Crystal record: RbSr2Ca3 (P4/mmm)

RbSr2Ca3 was built from BaSr2Ca3 (P4/mmm) by replacing Ba by Rb.

Method
Structure relaxed by PBEsol in our DFT code. Relaxed separately: the machine-learned potential PET-MAD-S 1.6.

Computing times, on virtual CPUs of a shared AMD EPYC server
Method | k-points | One run
PBEsol (our DFT code) | 8×8×3 | 40 s on 1 CPU
r2SCAN (VASP) | 8×8×3 | not given
MS-PBEl (VASP) | 8×8×3 | not given
HSE06 (our DFT code) | 7×7×3 | 40 s on 4 CPUs
PET-MAD-S 1.6 | n/a | under 1 s on 1 CPU
One run is the wall time to compute the 6-atom cell from scratch, at fixed geometry with those k-points, plus any analysis of its bands, orbitals and charges, which differs between methods.

The cell's proportions changed by 53% as it relaxed. In a related crystal, the Drude plasma energy (mean over directions) still moved with a finer grid through the Fermi surface. The plasma energy is the unscreened one, from the bands' slopes on the Fermi surface, which was sampled on a fine grid of its own, and not on the k-mesh. It is not the plasmon's energy, which is shifted by transitions between bands. Among metals that have been measured, Drude fits to optical data mostly come within 10% of such values for simple and noble metals. They are up to about 40% lower for transition metals and their compounds, and lower still for strongly correlated ones. The mean over directions is a root mean square. The resistivity is only the part that phonons cause in a perfect, ordered crystal, by the Boltzmann equation with harmonic phonons and no thermal expansion. In tests, half of 74 compounds measured 1.1 to 2 times r2SCAN's value, or 1.2 to 2.1 times PBEsol's, in part from their defects. A quarter measured more, carbides often several times as much, and a few about a third less than was computed. The mean over directions is the inverse of the mean conductivity, and is near a polycrystal's value.

Structure
Tetragonal, P4/mmm (No. 123), with a = 4.055 Å, c = 18.113 Å
Ca 1d (1/2, 1/2, 1/2), 2h (1/2, 1/2, 0.1908)
Sr 2g (0, 0, 0.3459)
Rb 1a (0, 0, 0)

Stability
At 0 K, PBEsol finds no imaginary vibration in a supercell of 108 atoms. In PBEsol it is unstable against its elements.

Properties
Property | Method and value
Formation energy (eV/atom) | PBEsol gives 0.083, PET-MAD-S 1.6 gives 0.091
Volume per atom (Å³) | PBEsol gives 49.63, PET-MAD-S 1.6 gives 52.76
Resistivity from phonons at 300 K (mean over directions), in μΩ cm | PBEsol gives 22.0
Drude plasma energy (mean over directions), in eV | PBEsol gives 2.45

It has no band gap in PBEsol. It has none in HSE06 either.